Sc5AgAu4 (P4/mmm)

This crystal was modelled from Sc5PtAu4 (P4/mmm) by replacing Pt by Ag.

r2SCAN: meta-GGA DFT (VASP), gave the structure
HSE06: hybrid DFT (VASP), at the r2SCAN geometry
PBEsol: plane-wave DFT (VASP), relaxed for itself
PET-OMat-S: machine-learned potential, relaxed for itself

Computing times, on virtual CPUs of a shared AMD EPYC server
Method | k-points | One run
r2SCAN (VASP) | 10×10×2 | not given
r2SCAN (GPAW) | 10×10×2 | 28 min on 8 CPUs
PBEsol (VASP) | 10×10×2 | not given
LAK (VASP) | 10×10×2 | not given
SCAN+rVV10 (VASP) | 10×10×2 | not given
HSE06 (VASP) | 10×10×2 | not given
PET-OMat-S | n/a | under 1 s on 1 CPU
One run is the wall time to compute the 10-atom cell from scratch, at fixed geometry with those k-points, plus any analysis of its bands, orbitals and charges, which differs between methods. HSE06 (VASP) takes its exact exchange from every second k-point along each axis.

HSE06 tends to make a metal's bands too wide and its moments too large, so a GGA is often nearer to measurement. The density of states is a broadened average over interpolated bands, and can be 20% or more from the value at the Fermi level itself.

The crystal is tetragonal (P4/mmm). Its primitive cell in JSON:
{"lattice_angstrom": [[3.403, 0.0, 0.0], [0.0, 3.403, 0.0], [0.0, 0.0, 16.8865]], "species": ["Sc", "Sc", "Sc", "Sc", "Sc", "Ag", "Au", "Au", "Au", "Au"], "fractional": [[0.0, 0.0, 0.0], [0.0, 0.0, 0.1989], [0.0, 0.0, 0.8011], [0.0, 0.0, 0.3971], [0.0, 0.0, 0.6029], [0.5, 0.5, 0.5], [0.5, 0.5, 0.1003], [0.5, 0.5, 0.8997], [0.5, 0.5, 0.3002], [0.5, 0.5, 0.6998]]}

Property | r2SCAN | HSE06 | PBEsol | PET-OMat-S
Formation energy (eV/atom) | −0.759 | n/a | −0.718 | −0.713
Volume per atom (Å³) | 19.56 | n/a | 19.02 | 19.84
Bulk modulus (GPa) | n/a | n/a | n/a | 95
Density of states at E_F (states/eV per atom) | 0.68 | 0.46 | 0.83 | n/a

It has no band gap in r2SCAN. It has none in HSE06 either. With 13×13×3 k-points in place of 10×10×2, r2SCAN gives a density of states at E_F of 0.62 states/eV per atom.

At 0 K, PET-OMat-S finds no imaginary vibration in a supercell of 40 atoms.